Cs4CdMn3F12 (R-3m)

The starting structure is that of Cs4CdNi3F12 (R-3m), with Ni replaced by Mn.

VASP relaxed the atoms and the lattice in PBE+U, with PBE PAW potentials (F, Mn_pv, Cd, Cs_sv), a 520 eV cutoff, Gaussian smearing of 0.05 eV, U = 3.9 eV on Mn d and 4×4×4 k-points along the computed cell's own vectors. r2SCAN was run once at that geometry, with no U, from the same starting spins. The spins are collinear and spin–orbit coupling is left out, so no moment has an orbital part. An atom's moment is the part within a sphere round it, so the atoms' moments needn't add up to the cell's. In a test, such moments on V to Ni lay typically 0.2 to 0.4 μB from measured ordered moments. In a test, a search of spin orders like the one below ended with antiparallel spins for three in four known antiferromagnets, and with parallel ones for seven in eight ferromagnets.

Computing times, on virtual CPUs of a shared Intel Xeon server
Method | k-points | Work | Runs | Total CPU time
PBE+U (VASP) | 4×4×4 | 1 cell of 20 atoms, relaxed | 6 | 3.4 h
r2SCAN (VASP) | 4×4×4 | 1 cell of 20 atoms, fixed geometry | 1 | 85 min
A total includes any relaxation, mostly from another method's geometry, and further runs for band edges, spin states, other properties or references, whose cells and meshes can differ.

The PBE+U formation energy is against the pure elements, each relaxed by the same method but with no U on Mn. It includes the fitted corrections of Wang et al. (2021) that the Materials Project uses: −0.462 eV for each F and −1.668 eV for each Mn. In a test on known compounds, such values lay typically 0.05 eV per atom from measured enthalpies, and over 0.18 in one case of ten. It doesn't show whether the crystal is stable against other compounds.

Net spin moment of the 20-atom cell: PBE+U gives 5.00 μB, r2SCAN gives 5.00 μB
Formation energy: PBE+U gives −2.935 eV/atom
Volume: PBE+U gives 18.92 Å³ per atom

In PBE+U the state given has antiparallel spins that don't cancel, and a gap at the computed k-points. Its spins started with sizes of 5 μB on Mn. The crystal was first relaxed from a start with parallel spins, and two other patterns of signs were then tried at that geometry. The lower lay 10 meV per atom of Mn below the first state, so it was relaxed in its turn and is the one given. The first had parallel spins, with a net moment of 15.00 μB for this cell. So small a difference leaves the true order open. The relaxation kept the symmetry of the atoms and their starting spins. Any distortions of under 0.02 Å were then averaged out.

The crystal is trigonal, R-3m (No. 166, hexagonal axes), with a = 6.438 Å, c = 31.622 Å. These and the sites are of the conventional cell, and the computed one has 20 atoms.

Element | Site | Position | Spin moment in PBE+U (μB) | Spin moment in r2SCAN (μB)
F | 18h | 0.0438, 0.5219, 0.1222 | 0.00 | −0.01
F | 18h | 0.1696, 0.3392, 0.0406 | 0.02 | 0.03
Mn | 6c | 0, 0, 0.4078 | 4.66 | 4.60
Mn | 3b | 0, 0, 1/2 | −4.65 | −4.59
Cd | 3a | 0, 0, 0 | 0.02 | 0.02
Cs | 6c | 0, 0, 0.2843 | 0.00 | 0.00
Cs | 6c | 0, 0, 0.1293 | 0.00 | 0.00